Relaxed structures: Ti2Sn

In Ti2Sn, every Ti atom was replaced by Zr, Hf or Ta. Each began in the structure of Ti2Sn, and the atoms and the lattice relaxed within its symmetry.

Ti2Sn (I4/mmm), relaxed in N12 (VASP):
{"group": "I4/mmm", "cell": {"a": 3.442, "c": 8.993}, "sites": [["Sn", "2a", 0, 0, 0], ["Ti", "4e", 0, 0, 0.3303]]}

Ti2Sn (I4/mmm), relaxed in optB88-vdW (VASP):
{"group": "I4/mmm", "cell": {"a": 3.478, "c": 9.081}, "sites": [["Sn", "2a", 0, 0, 0], ["Ti", "4e", 0, 0, 0.3289]]}

Ti2Sn (I4/mmm), relaxed in HSE06 (our DFT code):
{"group": "I4/mmm", "cell": {"a": 3.454, "c": 9.049}, "sites": [["Sn", "2a", 0, 0, 0], ["Ti", "4e", 0, 0, 0.3297]]}

Zr2Sn (I4/mmm), relaxed in HSE06 (our DFT code):
{"group": "I4/mmm", "cell": {"a": 3.711, "c": 9.711}, "sites": [["Sn", "2a", 0, 0, 0], ["Zr", "4e", 0, 0, 0.3374]]}

Hf2Sn (I4/mmm), relaxed in N12 (VASP):
{"group": "I4/mmm", "cell": {"a": 3.638, "c": 9.543}, "sites": [["Hf", "4e", 0, 0, 0.3368], ["Sn", "2a", 0, 0, 0]]}

Hf2Sn (I4/mmm), relaxed in optB88-vdW (VASP):
{"group": "I4/mmm", "cell": {"a": 3.67, "c": 9.698}, "sites": [["Hf", "4e", 0, 0, 0.3353], ["Sn", "2a", 0, 0, 0]]}

Hf2Sn (I4/mmm), held on the lattice of Ti2Sn, relaxed in r2SCAN (our DFT code):
{"group": "I4/mmm", "cell": {"a": 3.471, "c": 9.076}, "sites": [["Hf", "4e", 0, 0, 0.3358], ["Sn", "2a", 0, 0, 0]]}

Hf2Sn (I4/mmm), held on the lattice of Ti2Sn, relaxed in PBEsol (our DFT code):
{"group": "I4/mmm", "cell": {"a": 3.443, "c": 8.991}, "sites": [["Hf", "4e", 0, 0, 0.3356], ["Sn", "2a", 0, 0, 0]]}

Hf2Sn (I4/mmm), held on the lattice of Ti2Sn, relaxed in HSE06 (our DFT code):
{"group": "I4/mmm", "cell": {"a": 3.454, "c": 9.05}, "sites": [["Hf", "4e", 0, 0, 0.3362], ["Sn", "2a", 0, 0, 0]]}
